Relaxed structures: BaTiO3

Shear strain was applied to BaTiO3 between [001] and [110]. The strain is the decrease of the right angle between them, in hundredths of a radian. Only the atoms relaxed in the strained cells.

BaTiO3 (Pm-3m), unstable to distortion according to a learned potential, relaxed in WC (ABINIT):
{"group": "Pm-3m", "cell": {"a": 3.982}, "sites": [["Ba", "1b", 0.5, 0.5, 0.5], ["O", "3d", 0, 0, 0.5], ["Ti", "1a", 0, 0, 0]]}

BaTiO3 (Pm-3m), unstable to distortion according to a learned potential, relaxed in MS2 (VASP):
{"group": "Pm-3m", "cell": {"a": 3.994}, "sites": [["Ba", "1b", 0.5, 0.5, 0.5], ["O", "3d", 0, 0, 0.5], ["Ti", "1a", 0, 0, 0]]}

BaTiO3 (Pm-3m), +1.8% shear strain between [001] and [110], relaxed in r2SCAN (VASP):
{"group": "C2/m", "cell": {"a": 5.654, "b": 5.653, "c": 3.998, "beta": 91.03}, "sites": [["Ba", "2d", 0, 0.5, 0.5], ["O", "2c", 0, 0, 0.5], ["O", "4e", 0.25, 0.25, 0], ["Ti", "2a", 0, 0, 0]]}

BaTiO3 (Pm-3m), +1.8% shear strain between [001] and [110], relaxed in PBE (Quantum ESPRESSO):
{"group": "C2/m", "cell": {"a": 5.686, "b": 5.686, "c": 4.021, "beta": 91.03}, "sites": [["Ba", "2d", 0, 0.5, 0.5], ["O", "2c", 0, 0, 0.5], ["O", "4e", 0.25, 0.25, 0], ["Ti", "2a", 0, 0, 0]]}

BaTiO3 (Pm-3m), +1.8% shear strain between [001] and [110], relaxed in WC (ABINIT):
{"group": "C2/m", "cell": {"a": 5.632, "b": 5.632, "c": 3.983, "beta": 91.03}, "sites": [["Ba", "2d", 0, 0.5, 0.5], ["O", "2c", 0, 0, 0.5], ["O", "4e", 0.25, 0.25, 0], ["Ti", "2a", 0, 0, 0]]}

BaTiO3 (Pm-3m), +1.8% shear strain between [001] and [110], relaxed in MS2 (VASP):
{"group": "C2/m", "cell": {"a": 5.648, "b": 5.648, "c": 3.994, "beta": 91.03}, "sites": [["Ba", "2d", 0, 0.5, 0.5], ["O", "2c", 0, 0, 0.5], ["O", "4e", 0.25, 0.25, 0], ["Ti", "2a", 0, 0, 0]]}

BaTiO3 (Pm-3m), +3.6% shear strain between [001] and [110], relaxed in r2SCAN (VASP):
{"group": "C2/m", "cell": {"a": 5.654, "b": 5.653, "c": 3.998, "beta": 92.06}, "sites": [["Ba", "2d", 0, 0.5, 0.5], ["O", "2c", 0, 0, 0.5], ["O", "4e", 0.25, 0.25, 0], ["Ti", "2a", 0, 0, 0]]}

BaTiO3 (Pm-3m), +3.6% shear strain between [001] and [110], relaxed in WC (ABINIT):
{"group": "C2/m", "cell": {"a": 5.633, "b": 5.632, "c": 3.983, "beta": 92.06}, "sites": [["Ba", "2d", 0, 0.5, 0.5], ["O", "2c", 0, 0, 0.5], ["O", "4e", 0.25, 0.25, 0], ["Ti", "2a", 0, 0, 0]]}

BaTiO3 (Pm-3m), +3.6% shear strain between [001] and [110], relaxed in MS2 (VASP):
{"group": "C2/m", "cell": {"a": 5.649, "b": 5.648, "c": 3.994, "beta": 92.06}, "sites": [["Ba", "2d", 0, 0.5, 0.5], ["O", "2c", 0, 0, 0.5], ["O", "4e", 0.25, 0.25, 0], ["Ti", "2a", 0, 0, 0]]}

BaTiO3 (Pm-3m), +5.4% shear strain between [001] and [110], relaxed in r2SCAN (VASP):
{"group": "C2/m", "cell": {"a": 5.656, "b": 5.653, "c": 3.999, "beta": 93.09}, "sites": [["Ba", "2d", 0, 0.5, 0.5], ["O", "2c", 0, 0, 0.5], ["O", "4e", 0.25, 0.25, 0], ["Ti", "2a", 0, 0, 0]]}

BaTiO3 (Pm-3m), +5.4% shear strain between [001] and [110], relaxed in PBE (Quantum ESPRESSO):
{"group": "C2/m", "cell": {"a": 5.688, "b": 5.686, "c": 4.022, "beta": 93.09}, "sites": [["Ba", "2d", 0, 0.5, 0.5], ["O", "2c", 0, 0, 0.5], ["O", "4e", 0.25, 0.25, 0], ["Ti", "2a", 0, 0, 0]]}

BaTiO3 (Pm-3m), +5.4% shear strain between [001] and [110], relaxed in WC (ABINIT):
{"group": "C2/m", "cell": {"a": 5.634, "b": 5.632, "c": 3.984, "beta": 93.09}, "sites": [["Ba", "2d", 0, 0.5, 0.5], ["O", "2c", 0, 0, 0.5], ["O", "4e", 0.25, 0.25, 0], ["Ti", "2a", 0, 0, 0]]}

BaTiO3 (Pm-3m), +5.4% shear strain between [001] and [110], relaxed in MS2 (VASP):
{"group": "C2/m", "cell": {"a": 5.65, "b": 5.648, "c": 3.995, "beta": 93.09}, "sites": [["Ba", "2d", 0, 0.5, 0.5], ["O", "2c", 0, 0, 0.5], ["O", "4e", 0.25, 0.25, 0], ["Ti", "2a", 0, 0, 0]]}
